Relaxed structures: Pb4SnSe5

Films of Pb4SnSe5 with (010) faces were cut to different thicknesses. Each has the bulk's composition, and bare surfaces. Indices refer to the conventional cell of the ordered crystal (C2/m). On the cubic axes of the simpler crystal in which Sn and Pb aren't told apart, (010) is of the type {110}. The in-plane lattice was held at the bulk's, and all atoms relaxed.

The (010) surface of Pb4SnSe5 (R-3m), 4.3 Å film, relaxed in PBEsol:
20
Lattice="17.6836 -0.0032 0 -1.0451 7.3662 0 0 0 15.1442" pbc="T T F"
Sn 14.042 0.734 6.589
Pb 6.781 2.225 6.574
Pb 17.099 3.629 6.567
Pb 9.941 5.206 6.567
Pb 2.575 6.613 6.574
Se 8.888 0.03 6.776
Se 1.513 1.441 6.776
Se 12.051 2.989 6.761
Se 4.678 4.419 6.77
Se 14.989 5.845 6.761
Se 5.201 0.736 8.374
Se 15.511 2.162 8.383
Se 8.366 3.714 8.368
Se 0.99 5.124 8.368
Se 11.528 6.672 8.383
Pb 10.463 1.523 8.578
Pb 3.098 2.93 8.57
Sn 13.52 4.417 8.555
Pb 6.258 5.908 8.57
Pb 16.576 7.312 8.578

The (010) surface of Pb4SnSe5 (R-3m), 6.4 Å film, relaxed in PBEsol:
30
Lattice="17.6836 -0.0032 0 -1.0451 7.3662 0 0 0 17.2884" pbc="T T F"
Se 8.954 0.16 6.539
Se 1.448 1.312 6.539
Pb 17.174 3.217 6.51
Pb 9.865 5.617 6.51
Sn 14.042 0.734 6.569
Se 4.678 4.419 6.639
Se 12.267 3.073 6.715
Se 14.773 5.762 6.715
Pb 6.758 2.499 6.874
Pb 2.598 6.338 6.874
Se 5.201 0.736 8.644
Pb 10.559 1.658 8.644
Se 15.424 2.137 8.644
Pb 2.997 2.778 8.644
Se 8.644 4.018 8.644
Sn 13.52 4.417 8.644
Se 0.712 4.82 8.644
Pb 6.359 6.06 8.644
Se 11.615 6.697 8.644
Pb 16.481 7.176 8.644
Pb 6.758 2.499 10.415
Pb 2.598 6.338 10.415
Se 12.267 3.073 10.573
Se 4.678 4.419 10.649
Se 14.773 5.762 10.573
Se 8.954 0.16 10.75
Sn 14.042 0.734 10.719
Se 1.448 1.312 10.75
Pb 17.174 3.217 10.779
Pb 9.865 5.617 10.779

The (010) surface of Pb4SnSe5 (R-3m), 8.6 Å film, relaxed in PBEsol:
40
Lattice="17.6836 -0.0032 0 -1.0451 7.3662 0 0 0 19.4325" pbc="T T F"
Se 8.879 0.012 6.543
Se 1.522 1.46 6.543
Se 4.678 4.419 6.543
Sn 14.042 0.734 6.638
Pb 6.771 2.213 6.604
Se 12.056 2.971 6.596
Pb 17.12 3.662 6.571
Pb 9.919 5.172 6.571
Se 14.984 5.864 6.596
Pb 2.585 6.624 6.604
Pb 17.64 -0.003 8.441
Pb 10.445 1.472 8.441
Se 15.54 2.202 8.44
Pb 3.1 2.942 8.419
Sn 13.52 4.417 8.418
Pb 6.256 5.896 8.419
Se 11.5 6.632 8.44
Se 5.201 0.736 8.472
Se 8.357 3.693 8.453
Se 0.999 5.145 8.453
Se 8.88 0.01 10.979
Sn 14.042 0.734 11.015
Se 1.522 1.462 10.979
Pb 6.779 2.213 11.013
Se 12.022 2.949 10.992
Pb 17.117 3.68 10.992
Se 4.678 4.419 10.961
Pb 9.922 5.155 10.992
Se 15.017 5.885 10.992
Pb 2.577 6.625 11.013
Se 15.506 2.181 12.837
Pb 3.107 2.941 12.829
Sn 13.52 4.417 12.795
Pb 6.249 5.896 12.829
Se 11.533 6.654 12.837
Se 5.201 0.736 12.89
Pb 10.442 1.489 12.862
Se 8.356 3.695 12.889
Se 1 5.143 12.889
Pb 16.598 7.346 12.862
